Crystal record: TiPd4 (I4/m)

This crystal was derived from TiCu4 (I4/m) by replacing Cu by Pd.

The geometry is from r2SCAN (our DFT code, 500 eV cutoff) under symmetry constraints. Values from PBEsol (our DFT code) follow a separate relaxation.

Computing times, on virtual CPUs of a shared AMD EPYC server
Method | k-points | One run
r2SCAN (our DFT code) | 12×12×12 | 86 s on 1 CPU
PBEsol (our DFT code) | 12×12×12 | 48 s on 1 CPU
LAK (VASP) | 12×12×12 | not given
mBEEF (VASP) | 12×12×12 | not given
HSEsol (our DFT code) | 10×10×10 | 47 s on 8 CPUs
HSE06 (our DFT code) | 10×10×10 | 34 s on 8 CPUs
One run is the wall time to compute the 5-atom cell from scratch, at fixed geometry with those k-points, plus any analysis of its bands, orbitals and charges, which differs between methods.

The plasma energy is the unscreened one, from the bands' slopes on the Fermi surface, which was sampled on a fine grid of its own, and not on the k-mesh. It is not the plasmon's energy, which is shifted by transitions between bands. Among metals that have been measured, Drude fits to optical data mostly come within 10% of such values for simple and noble metals. They are up to about 40% lower for transition metals and their compounds, and lower still for strongly correlated ones. The mean over directions is a root mean square. The resistivity is only the part that phonons cause in a perfect, ordered crystal, by the Boltzmann equation with harmonic phonons and no thermal expansion. In tests, half of 74 compounds measured 1.1 to 2 times r2SCAN's value, or 1.2 to 2.1 times PBEsol's, in part from their defects. A quarter measured more, carbides often several times as much, and a few about a third less than was computed. With a mean free path under about 3 nm a real metal's resistivity begins to saturate. That is left out, and may be why PBEsol puts titanium's and vanadium's about 25% high. Vanadium's is 60% high in r2SCAN, which makes its coupling too strong. The mean over directions is the inverse of the mean conductivity, and is near a polycrystal's value.

The crystal is tetragonal (I4/m). Its primitive cell in fractional coordinates:
a, b, c = 4.803, 4.803, 4.803 Å; α, β, γ = 99.23°, 99.23°, 132.77°
Ti 0 0 0
Pd 0.2032 0.4013 0.6044
Pd 0.7968 0.5987 0.3956
Pd 0.5987 0.2032 0.8019
Pd 0.4013 0.7968 0.1981

Property | Method and value
Formation energy (eV/atom) | r2SCAN gives −0.493, PBEsol gives −0.494
Volume per atom (Å³) | r2SCAN gives 14.91, PBEsol gives 14.59
Resistivity from phonons at 300 K (mean over directions), in μΩ cm | r2SCAN gives 76.3, PBEsol gives 66.7
Drude plasma energy (mean over directions), in eV | r2SCAN gives 2.73, PBEsol gives 2.72

It has no band gap in r2SCAN, and the states at the Fermi level are mainly Ti d and Pd d. It has none in HSEsol or HSE06 either.

At 0 K, r2SCAN finds no imaginary vibration in a supercell of 320 atoms.